Monoclinic Ni2PAs from first principles

The starting structure is that of NiAs (P6_3/mmc), with 1/2 of the As replaced by P in one ordered arrangement.

How was it computed?
PBEsol: plane-wave DFT (GPAW), gave the structure
MACE-MPA-0: machine-learned potential, relaxed for itself

Computing times, on virtual CPUs of a shared server
Method | k-points | One run
PBEsol (GPAW) | 11×11×7 | 6.6 min on 8 CPUs
MACE-MPA-0 | n/a | under 1 s on 1 CPU
One run is the wall time to compute the 8-atom cell from scratch, at fixed geometry with those k-points, plus any analysis of its bands, orbitals and charges, which differs between methods.

The density of states is a broadened average over interpolated bands, and can be 20% or more from the value at the Fermi level itself. The properties listed below are for a state with no moment on Ni. The formation energy's elemental references include orthorhombic P.

Where are the atoms?
The crystal is monoclinic (C2/m). Its primitive cell in extended XYZ format, in Å:
8
Lattice="5.7502 -1.7468 0.0437 5.7502 1.7468 0.0437 -3.1741 0 5.1648" pbc="T T T"
P 9.545 0 1.226
P -1.219 0 4.026
Ni 6.042 0 4.17
Ni 0 0 0
Ni 2.285 0 1.082
Ni 4.163 0 2.626
As 1.971 0 3.672
As 6.356 0 1.58

What does the calculation predict?
Property | Method and value
Formation energy (eV/atom) | PBEsol gives −0.415, MACE-MPA-0 gives −0.353
Volume per atom (Å³) | PBEsol gives 13.03, MACE-MPA-0 gives 13.51
Bulk modulus (GPa) | MACE-MPA-0 gives 132
Density of states at E_F (states/eV per atom) | PBEsol gives 0.44

It has no band gap in PBEsol, and the states at the Fermi level are mainly Ni d.

What is known of its stability?
At 0 K, MACE-MPA-0 finds a vibration that is very soft or unstable.